Magnetic moments of Eu3Ag8Sn3 (Pnnm)

The starting structure is that of Sr3Au8Sn3 (Pnnm), with Sr replaced by Eu, and Au replaced by Ag.

Method
VASP relaxed the atoms and the lattice in PBE+U, with PBE PAW potentials (Ag, Sn_d, Eu), a 520 eV cutoff, Gaussian smearing of 0.1 eV, U = 6 eV on Eu f and 3×2×6 k-points along the computed cell's own vectors. The spins are collinear and spin–orbit coupling is left out, so no moment has an orbital part. An atom's moment is the part within a sphere round it, so the atoms' moments needn't add up to the cell's.

Computing times, on virtual CPUs of a shared Intel Xeon server
Method | k-points | Work | Runs | Total CPU time
PBE+U (VASP) | 3×2×6 | 1 cell of 28 atoms, relaxed | 5 | 66 h
A total includes any relaxation, mostly from another method's geometry, and further runs for band edges, spin states, other properties or references, whose cells and meshes can differ.

The PBE+U formation energy is against the pure elements, each relaxed by the same method, and has no fitted corrections. In a test on known compounds, such values lay typically 0.05 eV per atom from measured enthalpies, and over 0.18 in one case of ten. It doesn't show whether the crystal is stable against other compounds.

Structure
The crystal is orthorhombic (Pnnm). Its 28-atom cell in fractional coordinates:
a, b, c = 9.816, 14.313, 4.796 Å; α, β, γ = 90°, 90°, 90°
Ag 0.7008 0.499 0.5
Ag 0.2992 0.501 0.5
Ag 0.2008 0.001 0
Ag 0.7992 0.999 0
Ag 0.7796 0.1282 0.5
Ag 0.2204 0.8718 0.5
Ag 0.2796 0.3718 0
Ag 0.7204 0.6282 0
Ag 0.7807 0.869 0.5
Ag 0.2193 0.131 0.5
Ag 0.2807 0.631 0
Ag 0.7193 0.369 0
Ag 0.8634 0.3339 0.5
Ag 0.1366 0.6661 0.5
Ag 0.3634 0.1661 0
Ag 0.6366 0.8339 0
Sn 0.1495 0.327 0.5
Sn 0.8505 0.673 0.5
Sn 0.6495 0.173 0
Sn 0.3505 0.827 0
Sn 0.5 0.5 0
Sn 0 0 0.5
Eu 0.5039 0.3055 0.5
Eu 0.4961 0.6945 0.5
Eu 0.0039 0.1945 0
Eu 0.9961 0.8055 0
Eu 0.5 0 0.5
Eu 0 0.5 0

Spin moments in μB, in the same order of atoms:
PBE+U: 0.00 0.00 0.00 0.00 0.00 0.00 0.00 0.00 0.00 0.00 0.00 0.00 0.00 0.00 0.00 0.00 0.00 0.00 0.00 0.00 −0.01 −0.01 6.73 6.73 6.73 6.73 6.75 6.75

Results
Property | Method and value
Net spin moment of the 28-atom cell | PBE+U gives 42.76 μB
Formation energy | PBE+U gives −0.316 eV/atom
Volume | PBE+U gives 24.07 Å³ per atom

In PBE+U the state given has parallel spins, and no gap or one of under 0.1 eV. Its spins started with sizes of 7 μB on Eu. The crystal was relaxed from a start with parallel spins. No other order was tried, so the true one is left open. The relaxation kept the symmetry of the atoms and their starting spins. Any distortions of under 0.02 Å were then averaged out.